Relaxed structures: Sn7Si5

One point defect at a time was put into Sn7Si5: Si vacancy (site 4 of 5); Sn-on-Si antisite (site 4 of 5); Sn vacancy (site 7 of 7). The perfect cell has 24 atoms. Its lattice was held, and the atoms relaxed.

Sn7Si5 (Pm), relaxed in r2SCAN:
{"group": "Pm", "cell": {"a": 7.468, "b": 4.319, "c": 10.533, "beta": 90.51}, "sites": [["Si", "1a", 0.1651, 0, 0.9197], ["Si", "1b", 0.0118, 0.5, 0.4836], ["Si", "1b", 0.3062, 0.5, 0.5799], ["Si", "1b", 0.6912, 0.5, 0.1788], ["Si", "1b", 0.9956, 0.5, 0.2551], ["Sn", "1a", 0.1543, 0, 0.1651], ["Sn", "1a", 0.4787, 0, 0.5093], ["Sn", "1a", 0.5162, 0, 0.2463], ["Sn", "1a", 0.8488, 0, 0.8319], ["Sn", "1a", 0.8492, 0, 0.5676], ["Sn", "1b", 0.3145, 0.5, 0.8325], ["Sn", "1b", 0.6685, 0.5, 0.9302]]}

Sn7Si5 (Pm), relaxed in PBEsol:
{"group": "Pm", "cell": {"a": 7.442, "b": 4.306, "c": 10.488, "beta": 90.48}, "sites": [["Si", "1a", 0.012, 0, 0.4837], ["Si", "1a", 0.3059, 0, 0.5803], ["Si", "1a", 0.6921, 0, 0.1795], ["Si", "1a", 0.9966, 0, 0.2553], ["Si", "1b", 0.1649, 0.5, 0.9198], ["Sn", "1a", 0.3144, 0, 0.8327], ["Sn", "1a", 0.6681, 0, 0.9307], ["Sn", "1b", 0.1544, 0.5, 0.1654], ["Sn", "1b", 0.4778, 0.5, 0.5094], ["Sn", "1b", 0.5165, 0.5, 0.246], ["Sn", "1b", 0.8486, 0.5, 0.5663], ["Sn", "1b", 0.8487, 0.5, 0.8309]]}

A neutral Si vacancy (site 4 of 5) in Sn7Si5 (Pm), 24-atom cell, relaxed in r2SCAN:
23
Lattice="-7.468 -4.3193 0.033 7.468 -4.3193 -0.033 -0.0467 4.3193 10.5329" pbc="T T T"
Sn -5.093 -4.319 0.68
Sn 2.485 -4.319 0.715
Si -1.342 -6.393 0.929
Si -1.342 -2.245 0.929
Sn 1.053 -6.461 1.818
Sn 5.134 -4.319 1.793
Sn 1.053 -2.177 1.818
Sn -2.602 -4.319 2.035
Si -2.287 0 4.484
Sn 1.188 -2.202 4.648
Sn -6.28 -2.117 4.681
Sn 4.114 -1.887 4.922
Sn -3.354 -2.433 4.955
Si -0.073 0 5.423
Si -0.2 -4.319 5.52
Sn -3.874 -2.21 7.799
Sn 3.594 -2.109 7.766
Si -0.012 0 7.841
Si 0.013 -4.319 7.894
Si -5.149 0 8.561
Si 2.263 0 8.616
Sn -1.217 -2.141 8.835
Sn -1.217 2.141 8.835

A neutral Si vacancy (site 4 of 5) in Sn7Si5 (Pm), 24-atom cell, relaxed in PBEsol:
23
Lattice="-7.4415 -4.3061 0.0313 7.4415 -4.3061 -0.0313 -0.0443 4.3061 10.4877" pbc="T T T"
Sn -4.993 -4.306 0.651
Sn 2.475 -4.306 0.726
Si -1.322 -6.38 0.916
Si -1.322 -2.232 0.916
Sn 1.084 -6.477 1.841
Sn 5.136 -4.306 1.814
Sn 1.084 -2.135 1.841
Sn -2.522 -4.306 2.061
Si -2.268 0 4.503
Sn 1.239 -2.218 4.699
Sn -6.202 -2.088 4.73
Sn -3.179 -2.553 4.922
Sn 4.263 -1.754 4.89
Si -0.346 -4.306 5.426
Si -0.045 0 5.404
Sn -3.95 -2.192 7.729
Sn 3.492 -2.114 7.698
Si -0.075 -4.306 7.806
Si -0.066 0 7.807
Si -5.219 0 8.495
Si 2.202 0 8.586
Sn -1.271 -2.142 8.778
Sn -1.271 2.142 8.778

A neutral Sn-on-Si antisite (site 4 of 5) in Sn7Si5 (Pm), 24-atom cell, relaxed in r2SCAN:
24
Lattice="-7.468 -4.3193 0.033 7.468 -4.3193 -0.033 -0.0467 4.3193 10.5329" pbc="T T T"
Sn 2.473 -4.319 0.712
Si -1.232 -6.495 0.809
Sn -5.045 -4.319 0.794
Si -1.232 -2.143 0.809
Sn -2.374 -4.319 1.606
Sn 5.108 -4.319 1.73
Sn 1.105 -6.455 1.777
Sn 1.105 -2.184 1.777
Sn -2.32 -4.319 4.416
Si -2.302 0 4.426
Sn -6.368 -2.156 4.587
Sn 1.1 -2.163 4.554
Sn 3.807 -2.272 5.195
Sn -3.661 -2.047 5.228
Si -0.111 0 5.44
Si 0.016 -4.319 5.507
Si 0.004 0 7.84
Si 0.049 -4.319 7.867
Sn 3.578 -2.179 7.957
Sn -3.89 -2.14 7.99
Si 2.275 0 8.627
Si -5.194 0 8.743
Sn -1.172 -2.175 8.769
Sn -1.172 2.175 8.769

A neutral Sn-on-Si antisite (site 4 of 5) in Sn7Si5 (Pm), 24-atom cell, relaxed in PBEsol:
24
Lattice="-7.4415 -4.3061 0.0313 7.4415 -4.3061 -0.0313 -0.0443 4.3061 10.4877" pbc="T T T"
Sn 2.473 -4.306 0.699
Si -1.23 -6.474 0.801
Sn -5.038 -4.306 0.796
Si -1.23 -2.138 0.801
Sn -2.374 -4.306 1.594
Sn 5.092 -4.306 1.723
Sn 1.096 -6.425 1.778
Sn 1.096 -2.187 1.778
Sn -2.303 -4.306 4.393
Si -2.281 0 4.398
Sn 1.103 -2.155 4.544
Sn -6.339 -2.151 4.575
Sn 3.803 -2.27 5.173
Sn -3.638 -2.036 5.204
Si -0.107 0 5.417
Si 0.023 -4.306 5.486
Si 0.047 -4.306 7.836
Si 0 0 7.805
Sn 3.564 -2.174 7.927
Sn -3.877 -2.132 7.958
Si 2.264 0 8.583
Sn -1.168 -2.167 8.726
Si -5.178 0 8.708
Sn -1.168 2.167 8.726

A neutral Sn vacancy (site 7 of 7) in Sn7Si5 (Pm), 24-atom cell, relaxed in r2SCAN:
23
Lattice="-7.468 -4.3193 0.033 7.468 -4.3193 -0.033 -0.0467 4.3193 10.5329" pbc="T T T"
Sn 2.382 -4.319 0.732
Sn -4.369 -4.319 0.841
Si -1.506 -6.272 0.894
Si -1.506 -2.367 0.894
Sn 0.979 -6.61 1.622
Sn 5.104 -4.319 1.634
Sn 0.979 -2.029 1.622
Si -2.269 0 4.358
Sn -6.378 -2.174 4.483
Sn 1.09 -2.145 4.45
Si -2.253 -4.319 4.783
Sn 3.871 -2.178 5.073
Sn -3.597 -2.141 5.106
Si -0.102 0 5.43
Si -0.005 -4.319 5.525
Si -0.037 0 7.832
Si 0.079 -4.319 7.945
Sn -3.881 -2.18 7.937
Sn 3.587 -2.14 7.904
Si 2.236 0 8.622
Si -5.124 0 8.766
Sn -1.188 -2.169 8.852
Sn -1.188 2.169 8.852

A neutral Sn vacancy (site 7 of 7) in Sn7Si5 (Pm), 24-atom cell, relaxed in PBEsol:
23
Lattice="-7.4415 -4.3061 0.0313 7.4415 -4.3061 -0.0313 -0.0443 4.3061 10.4877" pbc="T T T"
Sn 2.32 -4.306 0.731
Si -1.586 -6.201 0.91
Sn -4.1 -4.306 0.889
Si -1.586 -2.411 0.91
Sn 0.942 -6.651 1.593
Sn 5.067 -4.306 1.596
Sn 0.942 -1.961 1.593
Si -2.258 0 4.314
Sn 1.082 -2.139 4.431
Sn -6.359 -2.167 4.462
Si -2.215 -4.306 4.693
Sn 3.87 -2.164 5.027
Sn -3.572 -2.142 5.058
Si -0.104 0 5.41
Si 0.01 -4.306 5.523
Si -0.059 0 7.806
Si 0.105 -4.306 7.95
Sn -3.874 -2.174 7.891
Sn 3.568 -2.132 7.86
Si 2.216 0 8.58
Sn -1.185 -2.168 8.826
Si -5.065 0 8.782
Sn -1.185 2.168 8.826
